Relaxed structures: PtSe4

Sheets with different numbers of (100) layers were taken from layered PtSe4, stacked as in the bulk. Each sheet stands free in vacuum, and its atoms and in-plane lattice relaxed.

PtSe4 (P21/c), relaxed in rVV10:
{"group": "P2_1/c", "cell": {"a": 6.704, "b": 5.064, "c": 6.989, "beta": 91.57}, "sites": [["Pt", "2a", 0, 0, 0], ["Se", "4e", 0.2065, 0.2033, 0.277], ["Se", "4e", 0.2898, 0.6728, 0.9857]]}

A sheet of PtSe4 (P21/c), 1 layer, relaxed in r2SCAN+D3(BJ):
10
Lattice="6.933 0 0 0 4.9706 0 0 0 16.8813" pbc="T T F"
Se 6.73 3.363 6.533
Se 3.264 4.093 6.533
Se 1.921 0.949 7.119
Se 5.387 1.536 7.119
Pt 0 0 8.441
Pt 3.466 2.485 8.441
Se 1.546 3.434 9.762
Se 5.012 4.022 9.762
Se 3.669 0.877 10.348
Se 0.203 1.608 10.348

A sheet of PtSe4 (P21/c), 1 layer, relaxed in rVV10:
10
Lattice="7.0213 0 0 0 5.046 0 0 0 16.8813" pbc="T T F"
Se 6.856 3.394 6.494
Se 3.345 4.175 6.494
Se 1.921 1.008 7.064
Se 5.431 1.515 7.064
Pt 0 0 8.441
Pt 3.511 2.523 8.441
Se 1.59 3.531 9.818
Se 5.101 4.038 9.818
Se 3.676 0.871 10.387
Se 0.166 1.652 10.387

A sheet of PtSe4 (P21/c), 2 layers, relaxed in r2SCAN+D3(BJ):
20
Lattice="6.9085 0 0 0 4.9735 0 0 0 23.5824" pbc="T T F"
Se 6.723 3.356 6.571
Se 3.268 4.104 6.571
Se 1.921 0.955 7.157
Se 5.375 1.532 7.157
Pt 3.465 2.493 8.479
Pt 0.011 4.967 8.479
Se 1.555 3.444 9.808
Se 5.009 4.017 9.808
Se 3.659 0.887 10.382
Se 0.205 1.6 10.382
Se 6.902 3.373 13.201
Se 3.447 4.087 13.201
Se 2.097 0.957 13.774
Se 5.551 1.53 13.774
Pt 0.187 0.006 15.103
Pt 3.641 2.481 15.103
Se 1.731 3.442 16.426
Se 5.185 4.019 16.426
Se 3.838 0.869 17.011
Se 0.383 1.617 17.011

A sheet of PtSe4 (P21/c), 2 layers, relaxed in rVV10:
20
Lattice="7.0036 0 0 0 5.0552 0 0 0 23.5824" pbc="T T F"
Se 6.848 3.39 6.491
Se 3.346 4.192 6.491
Se 1.917 1.016 7.063
Se 5.419 1.512 7.063
Pt 3.509 2.536 8.439
Pt 0.008 5.047 8.439
Se 1.601 3.548 9.824
Se 5.103 4.035 9.824
Se 3.666 0.883 10.381
Se 0.164 1.644 10.381
Se 0.036 3.411 13.202
Se 3.538 4.172 13.202
Se 2.101 1.02 13.759
Se 5.603 1.507 13.759
Pt 0.193 0.008 15.144
Pt 3.695 2.519 15.144
Se 1.785 3.544 16.52
Se 5.287 4.039 16.52
Se 3.858 0.863 17.092
Se 0.356 1.665 17.092
